Relaxed structures: WMoGeSi3

One point defect at a time was put into WMoGeSi3: Ge vacancy; W-on-Ge antisite; W vacancy. The perfect cell has 36 atoms. Its lattice was held, and the atoms relaxed.

A neutral Ge vacancy in WMoGeSi3 (Amm2), 36-atom cell, relaxed in PBE:
{"group": "Imm2", "cell": {"a": 9.205, "b": 13.8, "c": 7.968}, "sites": [["Ge", "2b", 0, 0.5, 0.5793], ["Ge", "4d", 0, 0.1662, 0.5826], ["Ge", "4d", 0, 0.3324, 0.0809], ["Mo", "2a", 0, 0, 0.739], ["Mo", "2b", 0, 0.5, 0.2494], ["Mo", "4d", 0, 0.1696, 0.2519], ["Mo", "4d", 0, 0.3324, 0.7494], ["Si", "2a", 0, 0, 0.3949], ["Si", "2b", 0, 0.5, 0.9142], ["Si", "4c", 0.2306, 0, 0.9204], ["Si", "4c", 0.2496, 0.5, 0.0858], ["Si", "4d", 0, 0.1528, 0.9235], ["Si", "4d", 0, 0.3328, 0.415], ["Si", "8e", 0.2461, 0.1638, 0.0864], ["Si", "8e", 0.2499, 0.3329, 0.9127], ["W", "4c", 0.245, 0.5, 0.7552], ["W", "8e", 0.2495, 0.3329, 0.2535]]}

A neutral W-on-Ge antisite in WMoGeSi3 (Amm2), 36-atom cell, relaxed in PBE:
{"group": "Imm2", "cell": {"a": 9.205, "b": 13.8, "c": 7.968}, "sites": [["Ge", "2b", 0, 0.5, 0.5833], ["Ge", "4d", 0, 0.1674, 0.5833], ["Ge", "4d", 0, 0.333, 0.083], ["Mo", "2a", 0, 0, 0.7547], ["Mo", "2b", 0, 0.5, 0.25], ["Mo", "4d", 0, 0.1662, 0.2494], ["Mo", "4d", 0, 0.3343, 0.7497], ["Si", "2a", 0, 0, 0.4155], ["Si", "2b", 0, 0.5, 0.9165], ["Si", "4c", 0.249, 0.5, 0.0867], ["Si", "4c", 0.249, 0.5, 0.4119], ["Si", "4d", 0, 0.1676, 0.9138], ["Si", "4d", 0, 0.3354, 0.4156], ["Si", "8e", 0.2491, 0.3332, 0.9138], ["Si", "8e", 0.2497, 0.1666, 0.0834], ["W", "2a", 0, 0, 0.0858], ["W", "4c", 0.2492, 0, 0.2541], ["W", "8e", 0.2484, 0.3321, 0.2526]]}

A neutral W vacancy in WMoGeSi3 (Amm2), 36-atom cell, relaxed in PBE:
{"group": "Imm2", "cell": {"a": 9.205, "b": 13.8, "c": 7.968}, "sites": [["Ge", "4c", 0.233, 0, 0.841], ["Ge", "8e", 0.2496, 0.333, 0.8327], ["Mo", "4c", 0.2483, 0, 0.4999], ["Mo", "8e", 0.2484, 0.1664, 0.9996], ["Si", "2a", 0, 0, 0.3362], ["Si", "2a", 0, 0, 0.6545], ["Si", "2b", 0, 0.5, 0.1663], ["Si", "2b", 0, 0.5, 0.8367], ["Si", "4c", 0.2497, 0.5, 0.6616], ["Si", "4d", 0, 0.161, 0.1549], ["Si", "4d", 0, 0.1664, 0.8382], ["Si", "4d", 0, 0.3338, 0.3349], ["Si", "4d", 0, 0.3338, 0.6633], ["Si", "8e", 0.2473, 0.334, 0.1662], ["W", "2b", 0, 0.5, 0.5046], ["W", "4d", 0, 0.1682, 0.5038], ["W", "4d", 0, 0.3346, 0.004]]}
